Relaxed structures: Li5NbO5

One point defect at a time was put into Li5NbO5: Li vacancy (site 1 of 3); O vacancy (site 3 of 3). The perfect cell has 44 atoms. Its lattice was held, and the atoms relaxed.

Li5NbO5 (C2/c), relaxed in r2SCAN:
{"group": "C2/c", "cell": {"a": 5.661, "b": 9.215, "c": 8.948, "beta": 104.27}, "sites": [["Li", "4e", 0, 0.1694, 0.25], ["Li", "8f", 0.1243, 0.3253, 0.0598], ["Li", "8f", 0.1584, 0.1136, 0.5422], ["Nb", "4e", 0, 0.4127, 0.75], ["O", "4e", 0, 0.3853, 0.25], ["O", "8f", 0.1584, 0.3305, 0.6065], ["O", "8f", 0.1864, 0.1123, 0.0877]]}

Li5NbO5 (C2/c), relaxed in r2SCAN+D3(BJ)-ATM:
{"group": "C2/c", "cell": {"a": 5.64, "b": 9.159, "c": 8.908, "beta": 104.26}, "sites": [["Li", "4e", 0, 0.1683, 0.25], ["Li", "8f", 0.1246, 0.3253, 0.0604], ["Li", "8f", 0.1583, 0.1136, 0.5429], ["Nb", "4e", 0, 0.413, 0.75], ["O", "4e", 0, 0.3841, 0.25], ["O", "8f", 0.1587, 0.3306, 0.6061], ["O", "8f", 0.1856, 0.1118, 0.0872]]}

A neutral Li vacancy (site 1 of 3) in Li5NbO5 (C2/c), 44-atom cell, spin-polarized, relaxed in r2SCAN:
43
Lattice="5.6614 0 -0.0037 0 -9.2146 0 -0.6301 4.6073 -8.6714" pbc="T T T"
Li 0.176 -3.6 -8.363
Li 3.011 1.051 -8.314
Li 2.759 -2.955 -8.07
Li -0.054 1.623 -8.148
O 3.065 -1.031 -7.935
O 0.227 3.591 -7.892
O 0.04 -1.588 -7.77
O 2.848 3.039 -7.718
Nb 1.649 -5.414 -6.462
O 1.652 -3.551 -6.478
Li 1.637 -1.544 -6.5
Nb 4.483 -0.807 -6.55
O 4.48 1.057 -6.534
Li 4.494 3.064 -6.512
O 3.284 -1.568 -5.293
O 0.431 -6.195 -5.238
O 3.067 -5.638 -5.077
O 0.243 -1.016 -5.116
Li 0.524 -2.984 -4.86
Li 3.372 1.653 -4.942
Li 3.12 -3.557 -4.697
Li 0.294 1.007 -4.645
Li 1.921 -1.07 -3.99
Li 4.733 -5.624 -3.94
Li 4.508 -1.608 -3.845
Li 1.557 -6.336 -3.677
O 2.053 0.983 -3.653
O 4.788 -3.548 -3.585
O 1.763 -3.002 -3.419
O 4.551 1.586 -3.417
O 0.55 -5.596 -2.168
Nb 0.55 -3.755 -2.168
Li 3.381 -3.035 -2.17
O 3.381 -1.066 -2.17
Nb 3.381 0.784 -2.17
O 2.211 -7.629 -0.923
O 4.998 -3.002 -0.921
O 1.973 -3.548 -0.755
O 4.708 -8.232 -0.687
Li 5.205 -6.336 -0.663
Li 2.254 -1.608 -0.495
Li 2.028 -5.624 -0.401
Li 4.84 -1.07 -0.351

A neutral Li vacancy (site 1 of 3) in Li5NbO5 (C2/c), 44-atom cell, spin-polarized, relaxed in PBEsol:
43
Lattice="5.6531 0 -0.0129 0 -9.1913 0 -0.6151 4.5956 -8.6603" pbc="T T T"
Li 0.189 -3.594 -8.377
Li 3.027 1.05 -8.3
Li 2.774 -2.964 -8.082
Li -0.033 1.609 -8.136
O 3.073 -1.03 -7.931
O 0.243 3.578 -7.882
O 0.052 -1.58 -7.763
O 2.86 3.033 -7.713
Nb 1.656 -5.4 -6.458
O 1.662 -3.538 -6.472
Li 1.647 -1.536 -6.499
Nb 4.488 -0.804 -6.549
O 4.481 1.057 -6.535
Li 4.497 3.059 -6.508
O 3.284 -1.563 -5.294
O 0.438 -6.175 -5.231
O 3.071 -5.626 -5.076
O 0.247 -1.018 -5.111
Li 0.523 -2.987 -4.858
Li 3.369 1.631 -4.925
Li 3.116 -3.545 -4.707
Li 0.301 1.002 -4.617
Li 1.931 -1.059 -3.971
Li 4.738 -5.618 -3.925
Li 4.506 -1.59 -3.837
Li 1.566 -6.326 -3.663
O 2.05 0.969 -3.651
O 4.784 -3.537 -3.588
O 1.766 -2.993 -3.419
O 4.555 1.6 -3.404
O 0.553 -5.58 -2.167
Nb 0.553 -3.741 -2.167
Li 3.379 -3.031 -2.173
O 3.379 -1.067 -2.173
Nb 3.379 0.79 -2.173
O 2.204 -7.591 -0.942
O 4.993 -2.993 -0.927
O 1.975 -3.537 -0.759
O 4.709 -8.223 -0.695
Li 5.193 -6.326 -0.684
Li 2.253 -1.59 -0.51
Li 2.021 -5.618 -0.421
Li 4.828 -1.059 -0.375

A neutral Li vacancy (site 1 of 3) in Li5NbO5 (C2/c), 44-atom cell, spin-polarized, relaxed in r2SCAN+D3(BJ)-ATM:
43
Lattice="5.6398 0 -0.0026 0 -9.1594 0 -0.6294 4.5797 -8.6335" pbc="T T T"
Li 0.171 -3.577 -8.326
Li 2.996 1.043 -8.271
Li -0.055 1.612 -8.107
Li 2.746 -2.938 -8.032
O 3.05 -1.02 -7.904
O 0.222 3.572 -7.864
O 0.042 -1.576 -7.738
O 2.839 3.02 -7.688
O 1.643 -3.518 -6.452
Li 1.632 -1.525 -6.472
Nb 4.466 -0.799 -6.518
O 4.462 1.061 -6.502
Li 4.474 3.055 -6.481
Nb 1.64 -5.379 -6.435
O 3.267 -1.56 -5.265
O 0.424 -6.156 -5.213
O 0.244 -1.008 -5.087
O 3.056 -5.6 -5.05
Li 3.36 1.641 -4.921
Li 0.52 -2.968 -4.844
Li 3.109 -3.536 -4.682
Li 0.295 1.003 -4.625
Li 1.912 -1.063 -3.965
Li 4.714 -5.592 -3.915
Li 4.489 -1.597 -3.819
Li 1.557 -6.296 -3.663
O 4.766 -3.532 -3.573
O 2.042 0.973 -3.642
O 1.759 -2.988 -3.408
O 4.539 1.58 -3.401
O 0.548 -5.577 -2.159
Nb 0.548 -3.739 -2.159
Li 3.368 -3.029 -2.16
O 3.368 -1.07 -2.16
Nb 3.368 0.78 -2.16
O 2.196 -7.58 -0.919
O 4.976 -2.988 -0.912
O 4.693 -8.186 -0.678
Li 5.178 -6.296 -0.657
O 1.969 -3.532 -0.747
Li 2.246 -1.597 -0.501
Li 2.021 -5.592 -0.405
Li 4.823 -1.063 -0.355

A neutral O vacancy (site 3 of 3) in Li5NbO5 (C2/c), 44-atom cell, relaxed in r2SCAN:
43
Lattice="5.6614 0 -0.0037 0 -9.2146 0 -0.6301 4.6073 -8.6714" pbc="T T T"
Li 0.14 -3.523 -8.346
Li 3.007 1.072 -8.251
Li 2.766 -2.993 -8.154
Li -0.094 1.638 -8.131
O 3.044 -1.049 -7.851
O 0.225 3.63 -7.912
O 0.014 -1.567 -7.767
O 2.872 3.083 -7.769
Nb 1.666 -5.406 -6.512
O 1.723 -3.539 -6.476
Li 1.683 -1.549 -6.485
Nb 4.504 -0.812 -6.487
O 4.461 1.046 -6.523
Li 4.485 3.067 -6.508
O 0.475 -6.24 -5.301
O 3.333 -1.56 -5.187
O 3.109 -5.672 -5.124
O 0.325 -1.018 -5.128
Li 3.316 1.553 -4.894
Li 3.109 -3.562 -4.82
Li 0.674 -2.951 -4.829
Li 0.354 1.028 -4.738
Li 4.758 -5.909 -3.992
Li 1.948 -1.049 -3.911
Li 1.684 -6.127 -3.827
Li 4.614 -1.418 -3.762
O 1.942 1.08 -3.574
O 4.592 1.372 -3.491
O 1.873 -3.341 -3.434
O 0.231 -5.645 -2.344
Li 0.496 -7.632 -2.214
Nb 3.337 0.822 -2.175
Nb 0.61 -3.848 -2.086
Li 3.364 -3.012 -2.086
O 3.255 -1.037 -2.141
O 2.148 -7.54 -0.954
O 4.946 -3.154 -0.9
O 4.766 -8.156 -0.792
O 1.964 -3.463 -0.697
Li 5.025 -6.16 -0.54
Li 2.23 -1.552 -0.5
Li 4.851 -1.048 -0.397
Li 2.073 -5.647 -0.266

A neutral O vacancy (site 3 of 3) in Li5NbO5 (C2/c), 44-atom cell, relaxed in PBEsol:
43
Lattice="5.6531 0 -0.0129 0 -9.1913 0 -0.6151 4.5956 -8.6603" pbc="T T T"
Li 0.158 -3.513 -8.32
Li 3.024 1.067 -8.236
Li 2.784 -3.001 -8.144
Li -0.074 1.626 -8.111
O 0.234 3.618 -7.904
O 0.027 -1.561 -7.756
O 3.05 -1.045 -7.849
O 2.881 3.076 -7.767
Nb 1.672 -5.395 -6.508
O 1.721 -3.528 -6.474
Li 1.689 -1.536 -6.478
Nb 4.506 -0.811 -6.486
O 4.462 1.047 -6.523
Li 4.486 3.073 -6.51
O 0.482 -6.231 -5.298
O 3.332 -1.557 -5.188
O 3.11 -5.653 -5.123
O 0.328 -1.015 -5.12
Li 3.314 1.537 -4.894
Li 3.104 -3.549 -4.822
Li 0.648 -2.959 -4.841
Li 0.358 1.025 -4.739
Li 4.757 -5.886 -3.996
Li 1.947 -1.065 -3.9
Li 1.692 -6.106 -3.824
Li 4.615 -1.389 -3.764
O 1.946 1.074 -3.57
O 4.594 1.371 -3.493
O 1.853 -3.305 -3.435
O 0.255 -5.63 -2.341
Li 0.505 -7.626 -2.207
Nb 3.339 0.821 -2.177
Nb 0.628 -3.837 -2.073
Li 3.371 -3.008 -2.096
O 3.272 -1.039 -2.143
O 2.145 -7.535 -0.95
O 4.945 -3.156 -0.912
O 4.764 -8.132 -0.798
O 1.969 -3.451 -0.702
Li 5.015 -6.131 -0.548
Li 2.223 -1.526 -0.508
Li 4.843 -1.044 -0.419
Li 2.068 -5.652 -0.279

A neutral O vacancy (site 3 of 3) in Li5NbO5 (C2/c), 44-atom cell, relaxed in r2SCAN+D3(BJ)-ATM:
43
Lattice="5.6398 0 -0.0026 0 -9.1594 0 -0.6294 4.5797 -8.6335" pbc="T T T"
Li 0.12 -3.508 -8.334
Li 2.985 1.065 -8.202
Li 2.738 -2.968 -8.121
Li -0.109 1.631 -8.089
O 0.222 3.619 -7.884
O 3.018 -1.03 -7.78
O 2.857 3.049 -7.762
O -0.004 -1.584 -7.715
Nb 1.676 -5.365 -6.504
O 1.745 -3.504 -6.454
Li 1.669 -1.551 -6.452
O 4.47 1.04 -6.479
Li 4.486 3.064 -6.498
Nb 4.493 -0.82 -6.426
O 0.499 -6.157 -5.26
O 3.161 -5.632 -5.154
O 3.334 -1.59 -5.117
O 0.357 -1.012 -5.093
Li 3.297 1.575 -4.886
Li 3.158 -3.592 -4.818
Li 0.793 -2.949 -4.734
Li 0.359 1.081 -4.743
Li 4.74 -5.906 -3.984
Li 1.945 -0.852 -3.946
Li 1.756 -5.857 -3.802
Li 4.636 -1.396 -3.702
O 1.935 1.12 -3.583
O 4.578 1.312 -3.499
O 1.938 -3.729 -3.409
O 0.005 -5.609 -2.298
Li 0.482 -7.544 -2.238
O 3.161 -1.036 -2.168
Nb 3.311 0.824 -2.173
Li 3.314 -3.05 -2.077
Nb 0.581 -3.868 -2.038
O 2.126 -7.449 -0.968
O 4.897 -3.104 -0.894
O 4.727 -8.129 -0.786
O 1.94 -3.459 -0.675
Li 4.967 -6.127 -0.518
Li 2.202 -1.55 -0.519
Li 4.831 -1.063 -0.417
Li 2.057 -5.589 -0.232
